Relaxed structures: TaOs2Al

Films of TaOs2Al with (110) faces were cut to different thicknesses. Each has the bulk's composition, and bare surfaces. The in-plane lattice was held at the bulk's, and all atoms relaxed.

The (110) surface of TaOs2Al (Fm-3m), 4.4 Å film, relaxed in PBEsol (GPAW):
8
Lattice="4.3623 0 0 0 6.1693 0 0 0 15.182" pbc="T T F"
Al 2.181 3.085 6.415
Ta 2.181 0 6.515
Os 0 1.645 6.601
Os 0 4.525 6.601
Os 2.181 1.44 8.581
Os 2.181 4.729 8.581
Ta 0 3.085 8.667
Al 0 0 8.767

The (110) surface of TaOs2Al (Fm-3m), 6.5 Å film, relaxed in PBEsol (GPAW):
12
Lattice="4.3623 0 0 0 6.1693 0 0 0 17.3641" pbc="T T F"
Al 2.181 3.085 6.332
Ta 2.181 0 6.52
Os 0 1.6 6.599
Os 0 4.569 6.599
Al 0 0 8.682
Os 2.181 1.51 8.682
Ta 0 3.085 8.682
Os 2.181 4.659 8.682
Ta 2.181 0 10.844
Os 0 1.6 10.765
Os 0 4.569 10.765
Al 2.181 3.085 11.032

The (110) surface of TaOs2Al (Fm-3m), 8.7 Å film, relaxed in PBEsol (GPAW):
16
Lattice="4.3623 0 0 0 6.1693 0 0 0 19.5461" pbc="T T F"
Al 2.181 3.085 6.351
Ta 2.181 0 6.509
Os 0 1.623 6.6
Os 0 4.546 6.6
Al 0 0 8.649
Os 2.181 1.526 8.662
Ta 0 3.085 8.69
Os 2.181 4.644 8.662
Ta 2.181 0 10.856
Os 0 1.559 10.884
Al 2.181 3.085 10.897
Os 0 4.61 10.884
Os 2.181 1.461 12.946
Os 2.181 4.708 12.946
Ta 0 3.085 13.038
Al 0 0 13.195
